Relaxed structures: HfZrO4

In HfZrO4, every Zr atom was replaced by Ti, Ge or Sn. Each began in the structure of HfZrO4, and the atoms and the lattice relaxed within its symmetry.

HfSnO4 (P21/m), relaxed in PBE (VASP):
{"group": "P2_1/m", "cell": {"a": 5.963, "b": 3.496, "c": 7.317, "beta": 111.02}, "sites": [["Hf", "2e", 0.2803, 0.25, 0.0433], ["O", "2e", 0.0857, 0.75, 0.1503], ["O", "2e", 0.1627, 0.25, 0.5828], ["O", "2e", 0.3451, 0.75, 0.9273], ["O", "2e", 0.4176, 0.25, 0.3475], ["Sn", "2e", 0.2239, 0.75, 0.4554]]}

HfTiO4 (P21/m), held on the lattice of HfZrO4, relaxed in PBE (VASP):
{"group": "P2_1/m", "cell": {"a": 6.371, "b": 3.607, "c": 6.372, "beta": 111.11}, "sites": [["Hf", "2e", 0.2452, 0.25, 0.996], ["O", "2e", 0.1005, 0.75, 0.1767], ["O", "2e", 0.1788, 0.25, 0.5871], ["O", "2e", 0.3353, 0.75, 0.9051], ["O", "2e", 0.4293, 0.25, 0.3408], ["Ti", "2e", 0.2632, 0.75, 0.5171]]}
